Relaxed structures: Zn2WO4

In Zn2WO4, a fraction x of the Zn atoms was replaced by Hg. Every composition used one cell of 14 atoms with 4 of these sites, and the atoms and the lattice relaxed.

Zn2WO4 (C2/c), relaxed in LDA (VASP):
{"group": "C2/c", "cell": {"a": 7.798, "b": 10.715, "c": 4.761, "beta": 115.15}, "sites": [["O", "8f", 0.1534, 0.4512, 0.6632], ["O", "8f", 0.1546, 0.2923, 0.1761], ["W", "4e", 0, 0.398, 0.25], ["Zn", "8f", 0.143, 0.1205, 0.9657]]}

Zn2WO4 (C2/c), relaxed in r2SCAN+rVV10 (our DFT code):
{"group": "C2/c", "cell": {"a": 7.885, "b": 10.79, "c": 4.772, "beta": 114.89}, "sites": [["O", "8f", 0.152, 0.45, 0.6577], ["O", "8f", 0.1525, 0.2931, 0.1764], ["W", "4e", 0, 0.3964, 0.25], ["Zn", "8f", 0.1421, 0.1178, 0.9671]]}

Zn3HgW2O8 (P1), relaxed in PBEsol (our DFT code):
14
Lattice="4.1497 -5.5456 0.0204 3.9678 5.4137 0.0397 -2.0343 0.0417 4.3339" pbc="T T T"
Zn 6.761 1.447 0.09
O 5 -0.6 0.762
O 4.981 2.218 0.788
W 3.564 1.111 1.101
O 2.317 2.325 1.37
O 2.231 -0.521 1.505
Hg -0.424 0.542 2.032
Zn 5.815 -1.59 2.366
O 3.948 0.57 2.892
O 3.995 -2.156 3.014
W 2.631 -1.064 3.317
O 1.25 -2.199 3.583
O 1.251 0.56 3.699
Zn -0.738 -1.274 4.238

Zn3HgW2O8 (P1), relaxed in HSE06 (our DFT code):
14
Lattice="4.2301 -5.6787 0.0283 3.9613 5.4814 0.0468 -2.0449 0.058 4.3487" pbc="T T T"
Zn 6.767 1.43 0.085
O 5.061 -0.659 0.761
O 4.987 2.165 0.802
W 3.569 1.088 1.119
O 2.343 2.299 1.371
O 2.25 -0.558 1.548
Hg -0.332 0.67 1.991
Zn 5.901 -1.652 2.377
O 3.959 0.551 2.9
O 4.014 -2.177 3.029
W 2.666 -1.106 3.351
O 1.299 -2.236 3.623
O 1.248 0.52 3.754
Zn -0.707 -1.311 4.256

ZnHgWO4 (Cc), relaxed in PBEsol (our DFT code):
{"group": "Cc", "cell": {"a": 8.388, "b": 11.123, "c": 4.854, "beta": 114.91}, "sites": [["Hg", "4a", 0.4074, 0.4167, 0.0566], ["O", "4a", 0.1231, 0.2913, 0.1802], ["O", "4a", 0.124, 0.4541, 0.6385], ["O", "4a", 0.3347, 0.1936, 0.8048], ["O", "4a", 0.3425, 0.0521, 0.3294], ["W", "4a", 0.4876, 0.098, 0.7391], ["Zn", "4a", 0.1806, 0.1507, 0.0014]]}

ZnHgWO4 (Cc), relaxed in LDA (VASP):
{"group": "Cc", "cell": {"a": 8.324, "b": 10.888, "c": 4.821, "beta": 115.04}, "sites": [["Hg", "4a", 0.4068, 0.4174, 0.0489], ["O", "4a", 0.1249, 0.4528, 0.6479], ["O", "4a", 0.1259, 0.289, 0.1827], ["O", "4a", 0.3332, 0.1981, 0.805], ["O", "4a", 0.3428, 0.0513, 0.3278], ["W", "4a", 0.4878, 0.0989, 0.7419], ["Zn", "4a", 0.1785, 0.1484, 0.9957]]}

ZnHgWO4 (Cc), relaxed in r2SCAN+rVV10 (our DFT code):
{"group": "Cc", "cell": {"a": 8.353, "b": 11.081, "c": 4.842, "beta": 114.62}, "sites": [["Hg", "4a", 0.407, 0.4148, 0.0543], ["O", "4a", 0.1239, 0.453, 0.6382], ["O", "4a", 0.1255, 0.2914, 0.1809], ["O", "4a", 0.3346, 0.1949, 0.8043], ["O", "4a", 0.3422, 0.0523, 0.3322], ["W", "4a", 0.488, 0.099, 0.7399], ["Zn", "4a", 0.1789, 0.1483, 0.0001]]}

ZnHgWO4 (Cc), relaxed in HSE06 (our DFT code):
{"group": "Cc", "cell": {"a": 8.448, "b": 11.334, "c": 4.874, "beta": 114.32}, "sites": [["Hg", "4a", 0.4079, 0.4137, 0.0648], ["O", "4a", 0.1196, 0.2943, 0.1768], ["O", "4a", 0.121, 0.4559, 0.6255], ["O", "4a", 0.3367, 0.188, 0.8048], ["O", "4a", 0.3433, 0.0533, 0.3314], ["W", "4a", 0.4872, 0.0965, 0.7355], ["Zn", "4a", 0.1843, 0.1528, 0.0112]]}

ZnHg3W2O8 (P1), relaxed in PBEsol (our DFT code):
14
Lattice="4.1489 -5.5363 0.1346 4.4759 5.766 0.0299 -2.1072 -0.1024 4.4355" pbc="T T T"
Hg 3.15 -4.423 0.529
O 5.072 -0.434 0.716
O 4.982 2.389 0.984
W 3.761 1.157 1.199
O 2.262 2.157 1.405
O 2.347 -0.586 1.57
Hg 6.397 -0.932 2.327
Zn 0.624 1.632 2.338
O 4.069 0.582 2.939
O 4.058 -2.23 3.15
W 2.665 -1.115 3.344
O 1.367 -2.268 3.584
O 1.291 0.522 3.779
Hg -0.898 -1.325 4.307

Hg2WO4 (C2/c), relaxed in r2SCAN (our DFT code):
{"group": "C2/c", "cell": {"a": 8.793, "b": 11.668, "c": 4.934, "beta": 114.98}, "sites": [["Hg", "8f", 0.1416, 0.1109, 0.9785], ["O", "8f", 0.1328, 0.4513, 0.6497], ["O", "8f", 0.1426, 0.3075, 0.2018], ["W", "4e", 0, 0.4019, 0.25]]}

Hg2WO4 (C2/c), relaxed in LDA (VASP):
{"group": "C2/c", "cell": {"a": 8.593, "b": 11.211, "c": 4.89, "beta": 113.52}, "sites": [["Hg", "8f", 0.1382, 0.108, 0.983], ["O", "8f", 0.132, 0.4508, 0.6505], ["O", "8f", 0.148, 0.3017, 0.202], ["W", "4e", 0, 0.4011, 0.25]]}

Hg2WO4 (C2/c), relaxed in r2SCAN+rVV10 (our DFT code):
{"group": "C2/c", "cell": {"a": 8.707, "b": 11.451, "c": 4.908, "beta": 114.26}, "sites": [["Hg", "8f", 0.1392, 0.1092, 0.9813], ["O", "8f", 0.1323, 0.4505, 0.6496], ["O", "8f", 0.1452, 0.3048, 0.2029], ["W", "4e", 0, 0.401, 0.25]]}

Hg2WO4 (C2/c), relaxed in HSE06 (our DFT code):
{"group": "C2/c", "cell": {"a": 8.839, "b": 11.908, "c": 4.953, "beta": 115.72}, "sites": [["Hg", "8f", 0.1441, 0.1126, 0.9772], ["O", "8f", 0.1335, 0.4524, 0.6504], ["O", "8f", 0.1398, 0.3118, 0.2011], ["W", "4e", 0, 0.4041, 0.25]]}
